Relaxed structures: Ag2CuIn

Shear strain was applied to Ag2CuIn between [11-20] and [0001]. The strain is the decrease of the right angle between them, in hundredths of a radian. Only the atoms relaxed in the strained cells.

Ag2CuIn (P3m1), relaxed in r2SCAN (VASP):
{"group": "P3m1", "cell": {"a": 3.014, "c": 8.902}, "sites": [["Ag", "1b", "1/3", "2/3", 0.984], ["Ag", "1c", "2/3", "1/3", 0.2426], ["Cu", "1a", 0, 0, 0.7565], ["In", "1b", "1/3", "2/3", 0.5169]]}

Ag2CuIn (P3m1), relaxed in PBEsol (VASP):
{"group": "P3m1", "cell": {"a": 2.975, "c": 8.838}, "sites": [["Ag", "1b", "1/3", "2/3", 0.9851], ["Ag", "1c", "2/3", "1/3", 0.2426], ["Cu", "1a", 0, 0, 0.7568], ["In", "1b", "1/3", "2/3", 0.5155]]}

Ag2CuIn (P3m1), relaxed in rev-vdW-DF2 (CP2K):
{"group": "P3m1", "cell": {"a": 3.035, "c": 8.976}, "sites": [["Ag", "1b", "1/3", "2/3", 0.9852], ["Ag", "1c", "2/3", "1/3", 0.2422], ["Cu", "1a", 0, 0, 0.7565], ["In", "1b", "1/3", "2/3", 0.5162]]}

Ag2CuIn (P3m1), +2.25% shear strain between [11-20] and [0001], relaxed in r2SCAN (VASP):
4
Lattice="1.507 0.0164 2.6101 1.507 0.0164 -2.6101 0.1033 8.9041 0" pbc="T T T"
Ag 1.521 2.176 -0.874
In 0.069 4.604 0.002
Ag 3.106 8.794 0
Cu 1.59 6.752 0.872

Ag2CuIn (P3m1), +2.25% shear strain between [11-20] and [0001], relaxed in PBEsol (VASP):
4
Lattice="1.4875 0.0163 2.5764 1.4875 0.0163 -2.5764 0.1019 8.8386 0" pbc="T T T"
Ag 1.5 2.16 -0.862
In 0.064 4.557 0.001
Ag 3.068 8.739 0
Cu 1.572 6.705 0.861

Ag2CuIn (P3m1), +2.25% shear strain between [11-20] and [0001], relaxed in rev-vdW-DF2 (CP2K):
4
Lattice="1.5173 0.0166 2.628 1.5173 0.0166 -2.628 0.104 8.9796 0" pbc="T T T"
Ag 1.529 2.191 -0.879
In 0.068 4.636 0.001
Ag 3.13 8.879 0
Cu 1.602 6.809 0.877

Ag2CuIn (P3m1), +4.5% shear strain between [11-20] and [0001], relaxed in r2SCAN (VASP):
4
Lattice="1.507 0.0329 2.6101 1.507 0.0329 -2.6101 0.2066 8.9041 0" pbc="T T T"
Ag 1.532 2.191 -0.886
In 0.141 4.606 0.007
Ag 3.196 8.825 0.001
Cu 1.675 6.769 0.878

Ag2CuIn (P3m1), +4.5% shear strain between [11-20] and [0001], relaxed in PBEsol (VASP):
4
Lattice="1.4875 0.0326 2.5764 1.4875 0.0326 -2.5764 0.2039 8.8386 0" pbc="T T T"
Ag 1.51 2.175 -0.875
In 0.132 4.559 0.006
Ag 3.159 8.771 0.001
Cu 1.659 6.722 0.869

Ag2CuIn (P3m1), +4.5% shear strain between [11-20] and [0001], relaxed in rev-vdW-DF2 (CP2K):
4
Lattice="1.5173 0.0332 2.628 1.5173 0.0332 -2.628 0.208 8.9796 0" pbc="T T T"
Ag 1.537 2.205 -0.889
In 0.142 4.638 0.007
Ag 3.222 8.911 0.001
Cu 1.688 6.827 0.881

Ag2CuIn (P3m1), +6.75% shear strain between [11-20] and [0001], relaxed in r2SCAN (VASP):
4
Lattice="1.507 0.0493 2.6101 1.507 0.0493 -2.6101 0.3099 8.9041 0" pbc="T T T"
Ag 1.53 2.204 -0.914
In 0.222 4.611 0.018
Ag 3.283 8.856 0.002
Cu 1.768 6.787 0.894

Ag2CuIn (P3m1), +6.75% shear strain between [11-20] and [0001], relaxed in PBEsol (VASP):
4
Lattice="1.4875 0.049 2.5764 1.4875 0.049 -2.5764 0.3059 8.8386 0" pbc="T T T"
Ag 1.507 2.188 -0.899
In 0.211 4.563 0.017
Ag 3.247 8.801 0.001
Cu 1.749 6.74 0.882

Ag2CuIn (P3m1), +6.75% shear strain between [11-20] and [0001], relaxed in rev-vdW-DF2 (CP2K):
4
Lattice="1.5173 0.0497 2.628 1.5173 0.0497 -2.628 0.312 8.9796 0" pbc="T T T"
Ag 1.537 2.218 -0.912
In 0.233 4.645 0.023
Ag 3.309 8.942 -0.001
Cu 1.769 6.844 0.89
